Relaxed structures: Sc3Zn2InO8

In Sc3Zn2InO8, one Sc atom in 6 (site 3 of 3) was replaced by Ti or Zr. All runs used one cell of 28 atoms, in which the atoms and the lattice relaxed.

Ti substituting for Sc (site 3 of 3) in Sc3Zn2InO8 (Cm), 1 in 6, relaxed in PBEsol:
28
Lattice="0.0002 6.7028 -0.0003 -0.631 -3.3517 5.8078 8.7659 -1.6754 0.0199" pbc="T T T"
Sc 0.06 0.02 0.018
Sc 0.038 3.33 0.013
O 3.116 -0.074 0.322
O 3.121 3.426 0.324
Zn 5.76 -0.004 0.639
Zn 5.783 3.356 0.641
O 7.709 -0.009 0.801
O 7.735 3.361 0.795
O 0.838 0.015 2.02
O 0.832 3.337 2.015
Sc 2.913 0 2.298
Sc 2.914 3.351 2.297
O 5.02 0.006 2.518
O 5.026 3.345 2.518
In -0.298 -1.676 2.899
In -0.313 1.676 2.894
O 2.789 -1.677 3.264
O 2.782 1.676 3.358
Zn 5.444 -1.675 3.564
Zn 5.444 1.675 3.57
O 7.392 -1.665 3.838
O 7.388 1.665 3.849
O 0.512 -1.672 5.021
O 0.601 1.671 5.014
Sc 2.584 -1.674 5.195
Ti 2.535 1.675 5.199
O 4.683 -1.674 5.436
O 4.582 1.674 5.419

Zr substituting for Sc (site 3 of 3) in Sc3Zn2InO8 (Cm), 1 in 6, relaxed in PBEsol:
28
Lattice="-0.0001 6.7704 0 -0.6405 -3.3852 5.8728 8.7979 -1.6927 0.0089" pbc="T T T"
Sc 0.016 0.019 0.015
Sc 0.018 3.366 0.011
O 3.137 0.008 0.371
O 3.133 3.376 0.371
Zn 5.792 0.03 0.659
Zn 5.818 3.356 0.665
O 7.738 -0.001 0.807
O 7.761 3.386 0.814
O 0.82 0.011 2.034
O 0.818 3.374 2.035
Sc 2.908 -0.012 2.323
Sc 2.906 3.397 2.323
O 5.04 0.004 2.542
O 5.04 3.382 2.542
In -0.294 -1.691 2.936
In 8.466 -0.002 2.928
O 2.792 -1.693 3.298
O 2.798 1.692 3.294
Zn 5.459 -1.694 3.596
Zn 5.487 1.694 3.566
O 7.414 -1.688 3.864
O 7.421 1.687 3.866
O 0.488 -1.693 5.075
O 0.515 1.692 5.069
Sc 2.57 -1.692 5.237
Zr 2.584 1.691 5.256
O 4.698 -1.689 5.484
O 4.702 1.69 5.483
